Relaxed structures: Lu2Mn3NiGe4

In Lu2Mn3NiGe4, every Ge atom was replaced by Si, Ga or Sn. Each began in the structure of Lu2Mn3NiGe4, and the atoms and the lattice relaxed within its symmetry.

Lu2Mn3NiGe4 (C222), spin-polarized, relaxed in HSE06 (doubtful):
{"group": "C222", "cell": {"a": 5.716, "b": 10.89, "c": 5.707}, "sites": [["Ge", "8l", 0.2411, 0.3619, 0.2421], ["Lu", "4k", 0.25, 0.25, 0.7483], ["Mn", "2a", 0, 0, 0], ["Mn", "2c", 0, 0.5, 0.5], ["Mn", "2d", 0, 0, 0.5], ["Ni", "2b", 0, 0.5, 0]]}

Lu2Mn3NiSi4 (C222), spin-polarized, relaxed in r2SCAN (doubtful):
{"group": "C222", "cell": {"a": 5.439, "b": 10.21, "c": 5.44}, "sites": [["Lu", "4k", 0.25, 0.25, 0.7473], ["Mn", "2a", 0, 0, 0], ["Mn", "2c", 0, 0.5, 0.5], ["Mn", "2d", 0, 0, 0.5], ["Ni", "2b", 0, 0.5, 0], ["Si", "8l", 0.248, 0.134, 0.2484]]}

Lu2Mn3NiSi4 (C222), spin-polarized, relaxed in HSE06 (doubtful):
{"group": "C222", "cell": {"a": 5.626, "b": 10.503, "c": 5.609}, "sites": [["Lu", "4k", 0.25, 0.25, 0.7467], ["Mn", "2a", 0, 0, 0], ["Mn", "2c", 0, 0.5, 0.5], ["Mn", "2d", 0, 0, 0.5], ["Ni", "2b", 0, 0.5, 0], ["Si", "8l", 0.2406, 0.3608, 0.2401]]}

Lu2Mn3NiGa4 (C222), spin-polarized, not the ground state, relaxed in r2SCAN (doubtful):
{"group": "C222", "cell": {"a": 5.614, "b": 11.011, "c": 5.601}, "sites": [["Ga", "8l", 0.2429, 0.3613, 0.2417], ["Lu", "4k", 0.25, 0.25, 0.7482], ["Mn", "2a", 0, 0, 0], ["Mn", "2c", 0, 0.5, 0.5], ["Mn", "2d", 0, 0, 0.5], ["Ni", "2b", 0, 0.5, 0]]}

Lu2Mn3NiGa4 (C222), spin-polarized, not the ground state, relaxed in HSE06 (doubtful):
{"group": "C222", "cell": {"a": 5.674, "b": 11.303, "c": 5.673}, "sites": [["Ga", "8l", 0.2402, 0.3589, 0.239], ["Lu", "4k", 0.25, 0.25, 0.7481], ["Mn", "2a", 0, 0, 0], ["Mn", "2c", 0, 0.5, 0.5], ["Mn", "2d", 0, 0, 0.5], ["Ni", "2b", 0, 0.5, 0]]}

Lu2Mn3NiSn4 (C222), spin-polarized, unstable to distortion according to a learned potential, relaxed in r2SCAN (doubtful):
{"group": "C222", "cell": {"a": 5.941, "b": 11.926, "c": 5.953}, "sites": [["Lu", "4k", 0.25, 0.25, 0.7568], ["Mn", "2a", 0, 0, 0], ["Mn", "2b", 0, 0.5, 0], ["Mn", "2c", 0, 0.5, 0.5], ["Ni", "2d", 0, 0, 0.5], ["Sn", "8l", 0.2403, 0.1341, 0.2594]]}

Lu2Mn3NiSn4 (C222), spin-polarized, unstable to distortion according to a learned potential, relaxed in HSE06 (doubtful):
{"group": "C222", "cell": {"a": 6.035, "b": 11.979, "c": 6.014}, "sites": [["Lu", "4k", 0.25, 0.25, 0.7421], ["Mn", "2a", 0, 0, 0], ["Mn", "2c", 0, 0.5, 0.5], ["Mn", "2d", 0, 0, 0.5], ["Ni", "2b", 0, 0.5, 0], ["Sn", "8l", 0.2383, 0.3647, 0.2384]]}

Lu2Mn3NiSn4 (C222), held on the lattice of Lu2Mn3NiGe4, spin-polarized, relaxed in PBEsol:
{"group": "C222", "cell": {"a": 5.478, "b": 10.332, "c": 5.48}, "sites": [["Lu", "4k", 0.25, 0.25, 0.7461], ["Mn", "2a", 0, 0, 0], ["Mn", "2c", 0, 0.5, 0.5], ["Mn", "2d", 0, 0, 0.5], ["Ni", "2b", 0, 0.5, 0], ["Sn", "8l", 0.2487, 0.3702, 0.2463]]}

Lu2Mn3NiSn4 (C222), held on the lattice of Lu2Mn3NiGe4, spin-polarized, relaxed in r2SCAN (doubtful):
{"group": "C222", "cell": {"a": 5.542, "b": 10.616, "c": 5.542}, "sites": [["Lu", "4k", 0.25, 0.25, 0.744], ["Mn", "2a", 0, 0, 0], ["Mn", "2c", 0, 0.5, 0.5], ["Mn", "2d", 0, 0, 0.5], ["Ni", "2b", 0, 0.5, 0], ["Sn", "8l", 0.2481, 0.3685, 0.2452]]}

Lu2Mn3NiSn4 (C222), held on the lattice of Lu2Mn3NiGe4, spin-polarized, relaxed in HSE06 (doubtful):
{"group": "C222", "cell": {"a": 5.716, "b": 10.89, "c": 5.707}, "sites": [["Lu", "4k", 0.25, 0.25, 0.7432], ["Mn", "2a", 0, 0, 0], ["Mn", "2c", 0, 0.5, 0.5], ["Mn", "2d", 0, 0, 0.5], ["Ni", "2b", 0, 0.5, 0], ["Sn", "8l", 0.2399, 0.3664, 0.2401]]}
